Relaxed structures: Mo2IrRh

In Mo2IrRh, every Ir atom was replaced by Al, Cu or Pt. Each began in the structure of Mo2IrRh, and the atoms and the lattice relaxed within its symmetry.

Mo2IrRh (I4/mmm), relaxed in PBEsol (our DFT code):
{"group": "I4/mmm", "cell": {"a": 3.858, "c": 7.737}, "sites": [["Ir", "2b", 0, 0, 0.5], ["Mo", "4d", 0, 0.5, 0.25], ["Rh", "2a", 0, 0, 0]]}

Mo2IrRh (I4/mmm), relaxed in LDA (VASP):
{"group": "I4/mmm", "cell": {"a": 3.843, "c": 7.708}, "sites": [["Ir", "2b", 0, 0, 0.5], ["Mo", "4d", 0, 0.5, 0.25], ["Rh", "2a", 0, 0, 0]]}

Mo2IrRh (I4/mmm), relaxed in optPBE-vdW (VASP):
{"group": "I4/mmm", "cell": {"a": 3.913, "c": 7.844}, "sites": [["Ir", "2b", 0, 0, 0.5], ["Mo", "4d", 0, 0.5, 0.25], ["Rh", "2a", 0, 0, 0]]}

Mo2IrRh (I4/mmm), relaxed in r2SCAN+rVV10 (our DFT code):
{"group": "I4/mmm", "cell": {"a": 3.868, "c": 7.754}, "sites": [["Ir", "2b", 0, 0, 0.5], ["Mo", "4d", 0, 0.5, 0.25], ["Rh", "2a", 0, 0, 0]]}

Mo2IrRh (I4/mmm), relaxed in HSE06 (our DFT code):
{"group": "I4/mmm", "cell": {"a": 3.854, "c": 7.741}, "sites": [["Ir", "2b", 0, 0, 0.5], ["Mo", "4d", 0, 0.5, 0.25], ["Rh", "2a", 0, 0, 0]]}

Mo2AlRh (I4/mmm), relaxed in PBEsol (our DFT code):
{"group": "I4/mmm", "cell": {"a": 3.645, "c": 8.696}, "sites": [["Al", "2b", 0, 0, 0.5], ["Mo", "4d", 0, 0.5, 0.25], ["Rh", "2a", 0, 0, 0]]}

Mo2AlRh (I4/mmm), relaxed in LDA (VASP):
{"group": "I4/mmm", "cell": {"a": 3.626, "c": 8.655}, "sites": [["Al", "2b", 0, 0, 0.5], ["Mo", "4d", 0, 0.5, 0.25], ["Rh", "2a", 0, 0, 0]]}

Mo2AlRh (I4/mmm), relaxed in optPBE-vdW (VASP):
{"group": "I4/mmm", "cell": {"a": 3.689, "c": 8.827}, "sites": [["Al", "2b", 0, 0, 0.5], ["Mo", "4d", 0, 0.5, 0.25], ["Rh", "2a", 0, 0, 0]]}

Mo2AlRh (I4/mmm), relaxed in r2SCAN+rVV10 (our DFT code):
{"group": "I4/mmm", "cell": {"a": 3.649, "c": 8.744}, "sites": [["Al", "2b", 0, 0, 0.5], ["Mo", "4d", 0, 0.5, 0.25], ["Rh", "2a", 0, 0, 0]]}

Mo2AlRh (I4/mmm), relaxed in HSE06 (our DFT code):
{"group": "I4/mmm", "cell": {"a": 3.633, "c": 8.765}, "sites": [["Al", "2b", 0, 0, 0.5], ["Mo", "4d", 0, 0.5, 0.25], ["Rh", "2a", 0, 0, 0]]}

Mo2CuRh (I4/mmm), relaxed in PBEsol (our DFT code):
{"group": "I4/mmm", "cell": {"a": 3.692, "c": 8.119}, "sites": [["Cu", "2b", 0, 0, 0.5], ["Mo", "4d", 0, 0.5, 0.25], ["Rh", "2a", 0, 0, 0]]}

Mo2CuRh (I4/mmm), relaxed in LDA (VASP):
{"group": "I4/mmm", "cell": {"a": 3.671, "c": 8.077}, "sites": [["Cu", "2b", 0, 0, 0.5], ["Mo", "4d", 0, 0.5, 0.25], ["Rh", "2a", 0, 0, 0]]}

Mo2CuRh (I4/mmm), relaxed in optPBE-vdW (VASP):
{"group": "I4/mmm", "cell": {"a": 3.748, "c": 8.254}, "sites": [["Cu", "2b", 0, 0, 0.5], ["Mo", "4d", 0, 0.5, 0.25], ["Rh", "2a", 0, 0, 0]]}

Mo2CuRh (I4/mmm), relaxed in r2SCAN+rVV10 (our DFT code):
{"group": "I4/mmm", "cell": {"a": 3.697, "c": 8.162}, "sites": [["Cu", "2b", 0, 0, 0.5], ["Mo", "4d", 0, 0.5, 0.25], ["Rh", "2a", 0, 0, 0]]}

Mo2CuRh (I4/mmm), relaxed in HSE06 (our DFT code):
{"group": "I4/mmm", "cell": {"a": 3.683, "c": 8.213}, "sites": [["Cu", "2b", 0, 0, 0.5], ["Mo", "4d", 0, 0.5, 0.25], ["Rh", "2a", 0, 0, 0]]}

Mo2PtRh (I4/mmm), relaxed in PBEsol (our DFT code):
{"group": "I4/mmm", "cell": {"a": 3.818, "c": 7.99}, "sites": [["Mo", "4d", 0, 0.5, 0.25], ["Pt", "2b", 0, 0, 0.5], ["Rh", "2a", 0, 0, 0]]}

Mo2PtRh (I4/mmm), relaxed in LDA (VASP):
{"group": "I4/mmm", "cell": {"a": 3.802, "c": 7.955}, "sites": [["Mo", "4d", 0, 0.5, 0.25], ["Pt", "2b", 0, 0, 0.5], ["Rh", "2a", 0, 0, 0]]}

Mo2PtRh (I4/mmm), relaxed in optPBE-vdW (VASP):
{"group": "I4/mmm", "cell": {"a": 3.874, "c": 8.108}, "sites": [["Mo", "4d", 0, 0.5, 0.25], ["Pt", "2b", 0, 0, 0.5], ["Rh", "2a", 0, 0, 0]]}

Mo2PtRh (I4/mmm), relaxed in r2SCAN+rVV10 (our DFT code):
{"group": "I4/mmm", "cell": {"a": 3.826, "c": 8.024}, "sites": [["Mo", "4d", 0, 0.5, 0.25], ["Pt", "2b", 0, 0, 0.5], ["Rh", "2a", 0, 0, 0]]}

Mo2PtRh (I4/mmm), relaxed in HSE06 (our DFT code):
{"group": "I4/mmm", "cell": {"a": 3.81, "c": 8.025}, "sites": [["Mo", "4d", 0, 0.5, 0.25], ["Pt", "2b", 0, 0, 0.5], ["Rh", "2a", 0, 0, 0]]}

Mo2CuRh (I4/mmm), held on the lattice of Mo2IrRh, relaxed in r2SCAN (our DFT code):
{"group": "I4/mmm", "cell": {"a": 3.878, "c": 7.774}, "sites": [["Cu", "2b", 0, 0, 0.5], ["Mo", "4d", 0, 0.5, 0.25], ["Rh", "2a", 0, 0, 0]]}

Mo2CuRh (I4/mmm), held on the lattice of Mo2IrRh, relaxed in PBEsol (our DFT code):
{"group": "I4/mmm", "cell": {"a": 3.858, "c": 7.737}, "sites": [["Cu", "2b", 0, 0, 0.5], ["Mo", "4d", 0, 0.5, 0.25], ["Rh", "2a", 0, 0, 0]]}

Mo2CuRh (I4/mmm), held on the lattice of Mo2IrRh, relaxed in LDA (VASP):
{"group": "I4/mmm", "cell": {"a": 3.843, "c": 7.707}, "sites": [["Cu", "2b", 0, 0, 0.5], ["Mo", "4d", 0, 0.5, 0.25], ["Rh", "2a", 0, 0, 0]]}

Mo2CuRh (I4/mmm), held on the lattice of Mo2IrRh, relaxed in optPBE-vdW (VASP):
{"group": "I4/mmm", "cell": {"a": 3.913, "c": 7.844}, "sites": [["Cu", "2b", 0, 0, 0.5], ["Mo", "4d", 0, 0.5, 0.25], ["Rh", "2a", 0, 0, 0]]}

Mo2CuRh (I4/mmm), held on the lattice of Mo2IrRh, relaxed in r2SCAN+rVV10 (our DFT code):
{"group": "I4/mmm", "cell": {"a": 3.868, "c": 7.754}, "sites": [["Cu", "2b", 0, 0, 0.5], ["Mo", "4d", 0, 0.5, 0.25], ["Rh", "2a", 0, 0, 0]]}

Mo2CuRh (I4/mmm), held on the lattice of Mo2IrRh, relaxed in HSE06 (our DFT code):
{"group": "I4/mmm", "cell": {"a": 3.855, "c": 7.739}, "sites": [["Cu", "2b", 0, 0, 0.5], ["Mo", "4d", 0, 0.5, 0.25], ["Rh", "2a", 0, 0, 0]]}
